Relaxed structures: Sn2GeTe3

Shear strain was applied to Sn2GeTe3 between [1-100] and [11-20]. The strain is the decrease of the right angle between them, in hundredths of a radian. Indices refer to the conventional cell of the ordered crystal (P-3m1). On the cubic axes of the simpler crystal in which Ge and Sn aren't told apart, [11-20] is of the type <110> and [1-100] is of the type <211>. Only the atoms relaxed in the strained cells.

Sn2GeTe3 (P-3m1), +1.8% shear strain between [1-100] and [11-20], relaxed in PBE (VASP):
{"group": "P-1", "cell": {"a": 4.399, "b": 4.434, "c": 10.888, "alpha": 90.0, "beta": 90.0, "gamma": 119.22}, "sites": [["Ge", "1b", 0, 0, 0.5], ["Sn", "2i", 0.3333, 0.6665, 0.1741], ["Te", "1a", 0, 0, 0], ["Te", "2i", 0.3334, 0.6669, 0.6513]]}

Sn2GeTe3 (P-3m1), +3.6% shear strain between [1-100] and [11-20], relaxed in PBE (VASP):
{"group": "P-1", "cell": {"a": 4.365, "b": 4.434, "c": 10.888, "alpha": 90.0, "beta": 90.0, "gamma": 118.44}, "sites": [["Ge", "1b", 0, 0, 0.5], ["Sn", "2i", 0.3334, 0.6664, 0.1741], ["Te", "1a", 0, 0, 0], ["Te", "2i", 0.3334, 0.667, 0.6513]]}

Sn2GeTe3 (P-3m1), +5.4% shear strain between [1-100] and [11-20], relaxed in PBE (VASP):
{"group": "P-1", "cell": {"a": 4.33, "b": 4.435, "c": 10.888, "alpha": 90.0, "beta": 90.0, "gamma": 117.66}, "sites": [["Ge", "1b", 0, 0, 0.5], ["Sn", "2i", 0.3333, 0.6661, 0.1741], ["Te", "1a", 0, 0, 0], ["Te", "2i", 0.3336, 0.6674, 0.6514]]}
